Relaxed structures: HfMnRhCo

In HfMnRhCo, every Co atom was replaced by Fe or Ni. Each began in the structure of HfMnRhCo, and the atoms and the lattice relaxed within its symmetry.

HfMnRhCo (F-43m), spin-polarized, relaxed in PBEsol (VASP):
{"group": "F-43m", "cell": {"a": 6.108}, "sites": [["Co", "4c", 0.25, 0.25, 0.25], ["Hf", "4a", 0, 0, 0], ["Mn", "4b", 0, 0, 0.5], ["Rh", "4d", 0.25, 0.25, 0.75]]}

HfMnRhCo (F-43m), spin-polarized, relaxed in revTPSS (VASP):
{"group": "F-43m", "cell": {"a": 6.129}, "sites": [["Co", "4c", 0.25, 0.25, 0.25], ["Hf", "4a", 0, 0, 0], ["Mn", "4b", 0, 0, 0.5], ["Rh", "4d", 0.25, 0.25, 0.75]]}

HfMnRhCo (F-43m), spin-polarized, relaxed in OFR2 (VASP):
{"group": "F-43m", "cell": {"a": 6.135}, "sites": [["Co", "4c", 0.25, 0.25, 0.25], ["Hf", "4a", 0, 0, 0], ["Mn", "4b", 0, 0, 0.5], ["Rh", "4d", 0.25, 0.25, 0.75]]}

HfMnRhCo (F-43m), spin-polarized, relaxed in WC (SIESTA):
{"group": "F-43m", "cell": {"a": 6.123}, "sites": [["Co", "4c", 0.25, 0.25, 0.25], ["Hf", "4a", 0, 0, 0], ["Mn", "4b", 0, 0, 0.5], ["Rh", "4d", 0.25, 0.25, 0.75]]}

HfMnRhFe (F-43m), spin-polarized, relaxed in OFR2 (VASP):
{"group": "F-43m", "cell": {"a": 6.104}, "sites": [["Fe", "4c", 0.25, 0.25, 0.25], ["Hf", "4a", 0, 0, 0], ["Mn", "4b", 0, 0, 0.5], ["Rh", "4d", 0.25, 0.25, 0.75]]}

HfMnRhNi (F-43m), spin-polarized, unstable to distortion according to a learned potential, relaxed in PBEsol (VASP):
{"group": "F-43m", "cell": {"a": 6.139}, "sites": [["Hf", "4a", 0, 0, 0], ["Mn", "4b", 0, 0, 0.5], ["Ni", "4c", 0.25, 0.25, 0.25], ["Rh", "4d", 0.25, 0.25, 0.75]]}

HfMnRhNi (F-43m), spin-polarized, unstable to distortion according to a learned potential, relaxed in revTPSS (VASP):
{"group": "F-43m", "cell": {"a": 6.154}, "sites": [["Hf", "4a", 0, 0, 0], ["Mn", "4b", 0, 0, 0.5], ["Ni", "4c", 0.25, 0.25, 0.25], ["Rh", "4d", 0.25, 0.25, 0.75]]}

HfMnRhNi (F-43m), spin-polarized, unstable to distortion according to a learned potential, relaxed in OFR2 (VASP):
{"group": "F-43m", "cell": {"a": 6.162}, "sites": [["Hf", "4a", 0, 0, 0], ["Mn", "4b", 0, 0, 0.5], ["Ni", "4c", 0.25, 0.25, 0.25], ["Rh", "4d", 0.25, 0.25, 0.75]]}

HfMnRhNi (F-43m), spin-polarized, unstable to distortion according to a learned potential, relaxed in WC (SIESTA):
{"group": "F-43m", "cell": {"a": 6.15}, "sites": [["Hf", "4a", 0, 0, 0], ["Mn", "4b", 0, 0, 0.5], ["Ni", "4c", 0.25, 0.25, 0.25], ["Rh", "4d", 0.25, 0.25, 0.75]]}
